Relaxed structures: Mn3As2

In Mn3As2, a fraction x of the Mn atoms was replaced by Hf. Every composition used one cell of 10 atoms with 6 of these sites, and the atoms and the lattice relaxed.

Mn3As2 (C2/m), spin-polarized, relaxed in r2SCAN (VASP) (doubtful):
{"group": "C2/m", "cell": {"a": 13.377, "b": 3.736, "c": 8.995, "beta": 131.78}, "sites": [["As", "4i", 0.0642, 0, 0.776], ["As", "4i", 0.2455, 0, 0.3167], ["Mn", "2a", 0, 0, 0], ["Mn", "2d", 0, 0.5, 0.5], ["Mn", "4i", 0.1065, 0.5, 0.3095], ["Mn", "4i", 0.1881, 0.5, 0.0651]]}

Hf2MnAs2 (Cm), spin-polarized, relaxed in r2SCAN (VASP) (doubtful):
{"group": "Cm", "cell": {"a": 13.293, "b": 3.69, "c": 9.747, "beta": 130.6}, "sites": [["As", "2a", 0.049, 0, 0.3309], ["As", "2a", 0.252, 0, 0.1812], ["As", "2a", 0.2537, 0.5, 0.8241], ["As", "2a", 0.4466, 0.5, 0.6573], ["Hf", "2a", 0.008, 0.5, 0.498], ["Hf", "2a", 0.1112, 0.5, 0.9217], ["Hf", "2a", 0.1989, 0.5, 0.3289], ["Hf", "2a", 0.2967, 0, 0.6688], ["Mn", "2a", 0.0007, 0, 0.0107], ["Mn", "2a", 0.3833, 0, 0.0782]]}

Hf3As2 (C2/m), relaxed in r2SCAN (VASP):
{"group": "C2/m", "cell": {"a": 14.206, "b": 3.639, "c": 9.938, "beta": 131.09}, "sites": [["As", "4i", 0.0546, 0, 0.3392], ["As", "4i", 0.2451, 0.5, 0.8096], ["Hf", "2a", 0, 0, 0], ["Hf", "2d", 0, 0.5, 0.5], ["Hf", "4i", 0.1197, 0.5, 0.9177], ["Hf", "4i", 0.2003, 0.5, 0.3334]]}
